Sc4O3Te3 (P2/m)

Sc4O3Te3 was built from Y4O3S3 (P2/m; itself made from La2O3 by substitution) by replacing Y by Sc, then replacing S by Te.

Method
Structure relaxed by PBE in the program VASP. Relaxed separately: the machine-learned potential SevenNet-0.

Computing times, on virtual CPUs of a shared server
Method | k-points | One run
PBE (VASP) | 5×9×4 | 3.8 min on 2 CPUs
SevenNet-0 | n/a | under 1 s on 1 CPU
One run is the wall time to compute the 10-atom cell from scratch, at fixed geometry with those k-points, plus any analysis of its bands, orbitals and charges, which differs between methods.

A machine-learned potential finds that this structure, once disturbed, distorts and gains at least 214 meV per atom. The density of states is a broadened average over interpolated bands, and can be 20% or more from the value at the Fermi level itself.

Structure
The crystal is monoclinic (P2/m). Its primitive cell in extended XYZ format, in Å:
10
Lattice="7.4432 0 1.1331 0 3.4497 0 1.4686 0 7.7321" pbc="T T T"
O 3.514 0 5.58
O 0 0 0
O 5.398 0 3.286
Te 6.418 1.725 7.563
Te 2.494 1.725 1.303
Te 0.734 1.725 3.866
Sc 2.406 1.725 6.544
Sc 5.622 0 5.385
Sc 3.29 0 3.48
Sc 6.505 1.725 2.322

Properties
Property | Method and value
Formation energy (eV/atom) | PBE gives −1.901, SevenNet-0 gives −1.999
Volume per atom (Å³) | PBE gives 19.28, SevenNet-0 gives 18.90
Density of states at E_F (states/eV per atom) | PBE gives 0.49

It has no band gap in PBE, and the states at the Fermi level are mainly Sc d.

Stability
At 0 K, SevenNet-0 finds it unstable, with imaginary vibration at the zone centre (down to 103i cm⁻¹).